LaIrSn2 (Cmcm)

This crystal was derived from LaIrGe2 (Cmcm) by replacing Ge by Ga, then replacing Ga by Sn.

Method
Our DFT code relaxed the cell in r2SCAN, with our DFT code's soft PAW datasets, plane waves to 500 eV, Gaussian smearing of 0.1 eV. That geometry also served for the hybrid HSE06 (our DFT code) and the hybrid HISS (our DFT code). A copy was also relaxed with PBEsol (our DFT code).

Computing times, on virtual CPUs of a shared AMD EPYC server
Method | k-points | One run
r2SCAN (our DFT code) | 8×8×8 | 2.5 min on 1 CPU
r2SCAN (VASP) | 8×8×8 | not given
PBEsol (our DFT code) | 8×8×8 | 87 s on 1 CPU
r2SCAN+rVV10+SOC (our DFT code) | 8×8×8 | 3.6 min on 6 CPUs
TM (VASP) | 8×8×8 | not given
HSE06 (our DFT code) | 7×7×7 | 2.2 min on 12 CPUs
HISS (our DFT code) | 7×7×7 | 2.4 min on 12 CPUs
One run is the wall time to compute the 8-atom cell from scratch, at fixed geometry with those k-points, plus any analysis of its bands, orbitals and charges, which differs between methods.

A machine-learned potential finds that this structure, once disturbed, distorts and gains at least 6 meV per atom. HSE06 tends to make a metal's bands too wide and its moments too large, so a GGA is often nearer to measurement. HISS tends to make a metal's bands too wide and its moments too large, so a GGA is often nearer to measurement. HISS is a doubly range-separated hybrid on PBE, with exact exchange only at middle range. The density of states is a broadened average over interpolated bands, and can be 20% or more from the value at the Fermi level itself.

Structure
The crystal is orthorhombic (Cmcm). Its primitive cell in POSCAR format:
LaIrSn2
1.0
4.5698 0 0
0 0 4.6266
2.2849 -9.4899 0
Sn La Ir
4 2 2
Direct
0.4565 0.75 0.0869
0.5435 0.25 0.9131
0.749 0.75 0.502
0.251 0.25 0.498
0.1135 0.75 0.7729
0.8865 0.25 0.2271
0.3218 0.75 0.3564
0.6782 0.25 0.6436

Properties
Property | Method and value
Formation energy (eV/atom) | r2SCAN gives −0.768, PBEsol gives −0.698
Volume per atom (Å³) | r2SCAN gives 25.08, PBEsol gives 24.45
Density of states at E_F (states/eV per atom) | r2SCAN gives 0.44, HSE06 gives 0.36, PBEsol gives 0.47, HISS gives 0.34
Highest phonon at Γ (cm⁻¹) | PBEsol gives 224

It has no band gap in r2SCAN. It has none in HSE06 or HISS either. The machine-learned potential SevenNet-l3i5 has no result, as it relaxes the parent to another structure.

Stability
At 0 K, PBEsol finds it unstable, with imaginary vibration at the zone centre (down to 40i cm⁻¹).